Relaxed structures: CaMgTl2Al

In CaMgTl2Al, a fraction x of the Mg atoms was replaced by Ag. Every composition used one cell of 15 atoms with 3 of these sites, and the atoms and the lattice relaxed.

CaMgTl2Al (F222), relaxed in r2SCAN (VASP):
{"group": "F222", "cell": {"a": 6.341, "b": 6.348, "c": 12.648}, "sites": [["Al", "4c", 0.25, 0.25, 0.25], ["Ca", "4a", 0, 0, 0], ["Mg", "4d", 0.25, 0.25, 0.75], ["Tl", "8g", 0, 0, 0.3859]]}

CaMgTl2Al (F222), relaxed in PBEsol (VASP):
{"group": "F222", "cell": {"a": 6.297, "b": 6.301, "c": 12.668}, "sites": [["Al", "4c", 0.25, 0.25, 0.25], ["Ca", "4a", 0, 0, 0], ["Mg", "4d", 0.25, 0.25, 0.75], ["Tl", "8g", 0, 0, 0.387]]}

Ca3Mg2AgTl6Al3 (F222), unstable to distortion according to a learned potential, relaxed in PBEsol (VASP):
{"group": "F222", "cell": {"a": 6.273, "b": 12.657, "c": 18.728}, "sites": [["Ag", "4c", 0.25, 0.25, 0.25], ["Al", "4d", 0.25, 0.25, 0.75], ["Al", "8h", 0.25, 0.25, 0.0867], ["Ca", "4a", 0, 0, 0], ["Ca", "8g", 0, 0, 0.3328], ["Mg", "8h", 0.25, 0.25, 0.5828], ["Tl", "8f", 0, 0.1133, 0.5], ["Tl", "16k", 0.002, 0.113, 0.8323]]}

Ca3MgAg2Tl6Al3 (F222), unstable to distortion according to a learned potential, relaxed in PBEsol (VASP):
{"group": "F222", "cell": {"a": 6.22, "b": 12.706, "c": 18.559}, "sites": [["Ag", "8h", 0.25, 0.25, 0.583], ["Al", "4d", 0.25, 0.25, 0.75], ["Al", "8h", 0.25, 0.25, 0.0802], ["Ca", "4a", 0, 0, 0], ["Ca", "8g", 0, 0, 0.334], ["Mg", "4c", 0.25, 0.25, 0.25], ["Tl", "8f", 0, 0.1125, 0.5], ["Tl", "16k", 0.0013, 0.1131, 0.1656]]}

CaAgTl2Al (F222), relaxed in r2SCAN (VASP):
{"group": "F222", "cell": {"a": 6.225, "b": 6.279, "c": 12.69}, "sites": [["Ag", "4d", 0.25, 0.25, 0.75], ["Al", "4c", 0.25, 0.25, 0.25], ["Ca", "4a", 0, 0, 0], ["Tl", "8g", 0, 0, 0.386]]}

CaAgTl2Al (F222), relaxed in PBEsol (VASP):
{"group": "F222", "cell": {"a": 6.126, "b": 6.174, "c": 12.764}, "sites": [["Ag", "4d", 0.25, 0.25, 0.75], ["Al", "4c", 0.25, 0.25, 0.25], ["Ca", "4a", 0, 0, 0], ["Tl", "8g", 0, 0, 0.3872]]}
